Relaxed structures: AuCuIn2Te4

In AuCuIn2Te4, one Au atom in 5 was replaced by Cd or Pt. All runs used one cell of 40 atoms, in which the atoms and the lattice relaxed.

AuCuIn2Te4 (I-4), relaxed in PBEsol (our DFT code):
{"group": "I-4", "cell": {"a": 6.273, "c": 12.634}, "sites": [["Au", "2c", 0, 0.5, 0.25], ["Cu", "2a", 0, 0, 0], ["In", "2b", 0, 0, 0.5], ["In", "2d", 0, 0.5, 0.75], ["Te", "8g", 0.2236, 0.7613, 0.1202]]}

AuCuIn2Te4 (I-4), relaxed in HSE06 (VASP):
{"group": "I-4", "cell": {"a": 6.331, "c": 12.685}, "sites": [["Au", "2c", 0, 0.5, 0.25], ["Cu", "2a", 0, 0, 0], ["In", "2b", 0, 0, 0.5], ["In", "2d", 0, 0.5, 0.75], ["Te", "8g", 0.2308, 0.7593, 0.121]]}

Cd substituting for Au in AuCuIn2Te4 (I-4), 1 in 5, relaxed in r2SCAN (our DFT code):
{"group": "I-4", "cell": {"a": 14.222, "c": 12.751}, "sites": [["Au", "8g", 0.0989, 0.2997, 0.0009], ["Cd", "2b", 0, 0, 0.5], ["Cu", "2d", 0, 0.5, 0.75], ["Cu", "8g", 0.1024, 0.7997, 0.2488], ["In", "2a", 0, 0, 0], ["In", "2c", 0, 0.5, 0.25], ["In", "8g", 0.0981, 0.797, 0.7521], ["In", "8g", 0.1011, 0.3028, 0.503], ["Te", "8g", 0.04, 0.155, 0.3667], ["Te", "8g", 0.0503, 0.662, 0.13], ["Te", "8g", 0.0509, 0.6367, 0.6291], ["Te", "8g", 0.0625, 0.1501, 0.8712], ["Te", "8g", 0.2382, 0.7491, 0.3703]]}

Cd substituting for Au in AuCuIn2Te4 (I-4), 1 in 5, relaxed in PBEsol (our DFT code):
{"group": "I-4", "cell": {"a": 14.103, "c": 12.652}, "sites": [["Au", "8g", 0.099, 0.2998, 0.001], ["Cd", "2b", 0, 0, 0.5], ["Cu", "2d", 0, 0.5, 0.75], ["Cu", "8g", 0.1023, 0.7997, 0.2488], ["In", "2a", 0, 0, 0], ["In", "2c", 0, 0.5, 0.25], ["In", "8g", 0.098, 0.7971, 0.7519], ["In", "8g", 0.1011, 0.3026, 0.5032], ["Te", "8g", 0.0388, 0.1548, 0.3664], ["Te", "8g", 0.0499, 0.6631, 0.13], ["Te", "8g", 0.0515, 0.6354, 0.6291], ["Te", "8g", 0.0638, 0.1507, 0.8713], ["Te", "8g", 0.237, 0.7483, 0.37]]}

Cd substituting for Au in AuCuIn2Te4 (I-4), 1 in 5, relaxed in HSE06 (VASP):
{"group": "I-4", "cell": {"a": 14.224, "c": 12.756}, "sites": [["Au", "8g", 0.0993, 0.2995, 0.0009], ["Cd", "2b", 0, 0, 0.5], ["Cu", "2d", 0, 0.5, 0.75], ["Cu", "8g", 0.1024, 0.7999, 0.2486], ["In", "2a", 0, 0, 0], ["In", "2c", 0, 0.5, 0.25], ["In", "8g", 0.0983, 0.7968, 0.7522], ["In", "8g", 0.1009, 0.303, 0.5027], ["Te", "8g", 0.0418, 0.1549, 0.3674], ["Te", "8g", 0.05, 0.6603, 0.1292], ["Te", "8g", 0.051, 0.6385, 0.6283], ["Te", "8g", 0.0606, 0.1502, 0.872], ["Te", "8g", 0.2398, 0.7493, 0.3712]]}

Pt substituting for Au in AuCuIn2Te4 (I-4), 1 in 5, relaxed in r2SCAN (our DFT code):
{"group": "I-4", "cell": {"a": 14.123, "c": 12.655}, "sites": [["Au", "8g", 0.1005, 0.3011, 0.9993], ["Cu", "2d", 0, 0.5, 0.75], ["Cu", "8g", 0.0985, 0.8014, 0.2524], ["In", "2a", 0, 0, 0], ["In", "2c", 0, 0.5, 0.25], ["In", "8g", 0.0999, 0.299, 0.4977], ["In", "8g", 0.101, 0.8022, 0.7482], ["Pt", "2b", 0, 0, 0.5], ["Te", "8g", 0.0358, 0.1438, 0.376], ["Te", "8g", 0.0492, 0.6627, 0.131], ["Te", "8g", 0.0493, 0.6391, 0.6299], ["Te", "8g", 0.0612, 0.1502, 0.8698], ["Te", "8g", 0.2385, 0.7501, 0.3706]]}

Pt substituting for Au in AuCuIn2Te4 (I-4), 1 in 5, relaxed in PBEsol (our DFT code):
{"group": "I-4", "cell": {"a": 14.022, "c": 12.567}, "sites": [["Au", "8g", 0.1003, 0.3006, 0.9993], ["Cu", "2d", 0, 0.5, 0.75], ["Cu", "8g", 0.0989, 0.8013, 0.2525], ["In", "2a", 0, 0, 0], ["In", "2c", 0, 0.5, 0.25], ["In", "8g", 0.0999, 0.2996, 0.4977], ["In", "8g", 0.101, 0.8021, 0.7481], ["Pt", "2b", 0, 0, 0.5], ["Te", "8g", 0.0345, 0.1438, 0.3758], ["Te", "8g", 0.0483, 0.6643, 0.1312], ["Te", "8g", 0.0501, 0.6376, 0.6298], ["Te", "8g", 0.0625, 0.1507, 0.8695], ["Te", "8g", 0.2372, 0.7496, 0.3709]]}
